Relaxed structures: HfZrSe4

Biaxial strain was applied to a sheet of HfZrSe4 in its plane. Positive strain is tensile. Only the atoms relaxed in the strained cells.

A sheet of HfZrSe4, relaxed in PBEsol (Quantum ESPRESSO):
12
Lattice="12.9134 0 0 0 3.7361 0 0 0 16.2025" pbc="T T F"
Se 0.521 0.934 6.53
Se 7.009 0.934 6.523
Se 3.76 2.802 6.52
Se 10.227 2.802 6.533
Zr 4.842 0.934 8.096
Hf 11.294 0.934 8.106
Zr 1.609 2.802 8.106
Hf 8.071 2.802 8.096
Se 2.691 0.934 9.682
Se 9.138 0.934 9.67
Se 5.93 2.802 9.673
Se 12.356 2.802 9.68

A sheet of HfZrSe4, +0.8% biaxial strain in its plane, relaxed in PBEsol (Quantum ESPRESSO):
12
Lattice="13.0167 0 0 0 3.7661 0 0 0 16.2025" pbc="T T F"
Se 0.525 0.942 6.543
Se 7.065 0.942 6.537
Se 3.791 2.825 6.534
Se 10.308 2.825 6.546
Zr 4.881 0.942 8.097
Hf 11.385 0.942 8.106
Zr 1.622 2.825 8.105
Hf 8.135 2.825 8.097
Se 2.712 0.942 9.668
Se 9.212 0.942 9.657
Se 5.978 2.825 9.66
Se 12.455 2.825 9.666

A sheet of HfZrSe4, +1.6% biaxial strain in its plane, relaxed in PBEsol (Quantum ESPRESSO):
12
Lattice="13.12 0 0 0 3.796 0 0 0 16.2025" pbc="T T F"
Se 7.122 0.949 6.549
Se 3.82 2.847 6.548
Se 0.528 0.949 6.558
Se 10.39 2.847 6.56
Zr 4.92 0.949 8.096
Hf 11.474 0.949 8.107
Zr 1.635 2.847 8.106
Hf 8.201 2.847 8.095
Se 9.284 0.949 9.643
Se 6.026 2.847 9.644
Se 2.735 0.949 9.654
Se 12.553 2.847 9.653

A sheet of HfZrSe4, +2.4% biaxial strain in its plane, relaxed in PBEsol (Quantum ESPRESSO):
12
Lattice="13.2233 0 0 0 3.8259 0 0 0 16.2025" pbc="T T F"
Se 0.533 0.956 6.571
Se 7.178 0.956 6.564
Se 3.851 2.869 6.562
Se 10.471 2.869 6.573
Zr 4.959 0.956 8.097
Hf 11.565 0.956 8.106
Zr 1.648 2.869 8.106
Hf 8.265 2.869 8.096
Se 2.756 0.956 9.64
Se 9.358 0.956 9.629
Se 6.074 2.869 9.631
Se 12.651 2.869 9.638
